Relaxed structures: YPO4

In YPO4, one P atom in 6 was replaced by Ge or As. All runs used one cell of 36 atoms, in which the atoms and the lattice relaxed.

Ge substituting for P in YPO4 (I41/amd), 1 in 6, spin-polarized, relaxed in r2SCAN (VASP):
{"group": "I-4m2", "cell": {"a": 6.932, "c": 18.306}, "sites": [["Ge", "2d", 0, 0.5, 0.75], ["O", "8i", 0, 0.173, 0.886], ["O", "8i", 0, 0.1742, 0.2192], ["O", "8i", 0, 0.1746, 0.5514], ["O", "8i", 0, 0.3115, 0.6873], ["O", "8i", 0, 0.3256, 0.031], ["O", "8i", 0, 0.3267, 0.3641], ["P", "2b", 0, 0, 0.5], ["P", "4e", 0, 0, 0.1671], ["P", "4f", 0, 0.5, 0.0834], ["Y", "2a", 0, 0, 0], ["Y", "2c", 0, 0.5, 0.25], ["Y", "4e", 0, 0, 0.3359], ["Y", "4f", 0, 0.5, 0.5827]]}

Ge substituting for P in YPO4 (I41/amd), 1 in 6, spin-polarized, relaxed in PBEsol (GPAW):
{"group": "I-4m2", "cell": {"a": 6.927, "c": 18.239}, "sites": [["Ge", "2d", 0, 0.5, 0.75], ["O", "8i", 0, 0.1744, 0.8873], ["O", "8i", 0, 0.1757, 0.2202], ["O", "8i", 0, 0.1761, 0.5524], ["O", "8i", 0, 0.3104, 0.6861], ["O", "8i", 0, 0.3241, 0.0299], ["O", "8i", 0, 0.3253, 0.363], ["P", "2b", 0, 0, 0.5], ["P", "4e", 0, 0, 0.1669], ["P", "4f", 0, 0.5, 0.0834], ["Y", "2a", 0, 0, 0], ["Y", "2c", 0, 0.5, 0.25], ["Y", "4e", 0, 0, 0.3358], ["Y", "4f", 0, 0.5, 0.5829]]}

As substituting for P in YPO4 (I41/amd), 1 in 6, relaxed in r2SCAN (VASP):
{"group": "I-4m2", "cell": {"a": 6.926, "c": 18.228}, "sites": [["As", "2d", 0, 0.5, 0.75], ["O", "8i", 0, 0.1738, 0.2194], ["O", "8i", 0, 0.1739, 0.8864], ["O", "8i", 0, 0.1743, 0.5522], ["O", "8i", 0, 0.3155, 0.6899], ["O", "8i", 0, 0.3258, 0.0313], ["O", "8i", 0, 0.3262, 0.3635], ["P", "2b", 0, 0, 0.5], ["P", "4e", 0, 0, 0.1665], ["P", "4f", 0, 0.5, 0.0841], ["Y", "2a", 0, 0, 0], ["Y", "2c", 0, 0.5, 0.25], ["Y", "4e", 0, 0, 0.3351], ["Y", "4f", 0, 0.5, 0.5804]]}

As substituting for P in YPO4 (I41/amd), 1 in 6, relaxed in PBEsol (GPAW):
{"group": "I-4m2", "cell": {"a": 6.925, "c": 18.151}, "sites": [["As", "2d", 0, 0.5, 0.75], ["O", "8i", 0, 0.1752, 0.2205], ["O", "8i", 0, 0.1754, 0.8875], ["O", "8i", 0, 0.1757, 0.5533], ["O", "8i", 0, 0.3146, 0.6888], ["O", "8i", 0, 0.3244, 0.0302], ["O", "8i", 0, 0.3247, 0.3623], ["P", "2b", 0, 0, 0.5], ["P", "4e", 0, 0, 0.1665], ["P", "4f", 0, 0.5, 0.0841], ["Y", "2a", 0, 0, 0], ["Y", "2c", 0, 0.5, 0.25], ["Y", "4e", 0, 0, 0.335], ["Y", "4f", 0, 0.5, 0.5804]]}
